Relaxed structures: ScInN2

Biaxial strain was applied to ScInN2 in the (0001) plane. Positive strain is tensile. Indices refer to the conventional cell of the ordered crystal (R-3m). On the cubic axes of the simpler crystal in which Sc and In aren't told apart, (0001) is of the type {111}. The atoms and the rest of the lattice relaxed, so that the only stress is the imposed one.

ScInN2 (R-3m), +2.4% biaxial strain in the (0001) plane, other dimensions held, relaxed in PBEsol (VASP):
{"group": "R-3m", "cell": {"a": 3.33, "c": 15.569}, "sites": [["In", "3b", 0, 0, 0.5], ["N", "6c", 0, 0, 0.2544], ["Sc", "3a", 0, 0, 0]]}
